Computed properties of BaFe3O4 (Cmmm)

This crystal was built from BaCu3O4 (Cmmm) by replacing Cu by Fe.

Method
We optimised the atoms and lattice with plane-wave PBEsol in VASP, keeping the symmetry. We then ran r2SCAN (VASP) and EV93 (VASP) on the result. For comparison we relaxed it with the machine-learned potential PET-OMat-S.

Computing times, on virtual CPUs of a shared Intel Xeon server
Method | k-points | One run
PBEsol (VASP) | 8×8×10 | 2.7 min on 8 CPUs
EV93 (VASP) | 8×8×10 | 8.1 min on 2 CPUs
r2SCAN (VASP) | 8×8×10 | 8.8 min on 16 CPUs
PET-OMat-S | n/a | under 1 s on 1 CPU
One run is the wall time to compute the 8-atom cell from scratch, at fixed geometry with those k-points, plus any analysis of its bands, orbitals and charges, which differs between methods.

In a related crystal, the spin moment per atom still moved on a denser k-mesh. PBEsol often misses the gap of magnetic compounds like this one. EV93 is Engel and Vosko's GGA, whose exchange was fitted to atoms' potentials and not to energies. The density of states is a broadened average over interpolated bands, and can be 20% or more from the value at the Fermi level itself. The spins were started parallel, and another order may lie lower.

Properties
Property | Method and value
Formation energy (eV/atom) | PBEsol gives −1.412
Spin moment per atom (μB) | PBEsol gives 1.01, r2SCAN gives 1.32, EV93 gives 1.00
Volume per atom (Å³) | PBEsol gives 14.61, PET-OMat-S gives 16.32
Bulk modulus (GPa) | PET-OMat-S gives 72
Density of states at E_F (states/eV per atom) | PBEsol gives 0.54, r2SCAN gives 0.38, EV93 gives 0.38

It has no band gap in PBEsol, and the states at the Fermi level are mainly Fe d. The hybrid HSE06 in the program VASP has no result, as it failed a test of convergence. PBEsol+DMFT in the program w2dynamics has no result, as its Monte Carlo chains stayed in different states.

Stability
At 0 K, PET-OMat-S finds a vibration that is very soft or unstable.

Structure
The crystal is orthorhombic (Cmmm). Its primitive cell in POSCAR format:
BaFe3O4
1.0
2.6958 -5.4081 0
2.6958 5.4081 0
0 0 4.0082
O Fe Ba
4 3 1
Direct
0.8802 0.622 0.5
0.1198 0.378 0.5
0.622 0.8802 0.5
0.378 0.1198 0.5
0.5 0.5 0.5
0.7493 0.2507 0.5
0.2507 0.7493 0.5
0 0 0